Relaxed structures: Zr2HfCN2

In Zr2HfCN2, every Zr atom was replaced by V, Cr or Mo. Each began in the structure of Zr2HfCN2, and the atoms and the lattice relaxed within its symmetry.

V2HfCN2 (I4/mmm), held on the lattice of Zr2HfCN2, spin-polarized, relaxed in PBEsol (VASP):
{"group": "I4/mmm", "cell": {"a": 3.231, "c": 13.744}, "sites": [["C", "2a", 0, 0, 0], ["Hf", "2b", 0, 0, 0.5], ["N", "4e", 0, 0, 0.326], ["V", "4e", 0, 0, 0.179]]}
